Tetragonal BaCuSn2Ge from first principles

BaCuSn2Ge was built from BaCuSn3 (I4mm) by replacing 33.3% of the Sn by Ge in an ordered pattern.

We optimised the atoms and lattice with plane-wave r2SCAN in our DFT code, keeping the symmetry. For comparison we relaxed it with the hybrid HSE06 (our DFT code), PBEsol (our DFT code) and the machine-learned potential SevenNet-0.

Computing times, on virtual CPUs of a shared AMD EPYC server
Method | k-points | One run
r2SCAN (our DFT code) | 8×8×8 | 59 s on 1 CPU
r2SCAN (VASP) | 8×8×8 | not given
PBEsol (our DFT code) | 8×8×8 | 40 s on 1 CPU
LAK (VASP) | 8×8×8 | not given
TM (VASP) | 8×8×8 | not given
HSE06 (our DFT code) | 7×7×7 | 60 s on 6 CPUs
HISS (our DFT code) | 7×7×7 | 77 s on 4 CPUs
SevenNet-0 | n/a | under 1 s on 1 CPU
One run is the wall time to compute the 5-atom cell from scratch, at fixed geometry with those k-points, plus any analysis of its bands, orbitals and charges, which differs between methods.

HSE06 tends to make a metal's bands too wide and its moments too large, so a GGA is often nearer to measurement. The density of states is a broadened average over interpolated bands, and can be 20% or more from the value at the Fermi level itself.

The crystal is tetragonal (I4mm). Its primitive cell in POSCAR format:
BaCuSn2Ge
1.0
0 0 4.808
-4.808 0 0
2.404 -5.3649 -2.404
Cu Ge Sn Ba
1 1 2 1
Direct
0.6395 0.6395 0.279
0.4081 0.4081 0.8162
0.7549 0.2549 0.5098
0.2549 0.7549 0.5098
0.0013 0.0013 0.0027

Property | r2SCAN | HSE06 | PBEsol | SevenNet-0
Formation energy (eV/atom) | −0.395 | −0.387 | −0.438 | −0.426
Volume per atom (Å³) | 24.80 | 24.93 | 23.97 | 25.39
Bulk modulus (GPa) | n/a | 55 | 61 | 50
Density of states within 0.4 eV of E_F (states/eV per atom) | 0.24 | 0.23 | 0.28 | n/a
Shear modulus (GPa) | n/a | n/a | 34 | 12
Debye temperature from elasticity (K) | n/a | n/a | 250 | 155

It has no band gap in r2SCAN. It has none in HSE06 or HISS either.

At 0 K, r2SCAN finds no imaginary vibration at the zone centre. Its r2SCAN energy of mixing from BaCuSn3 and BaCuGe3 in the I4mm structure is +9 meV/atom.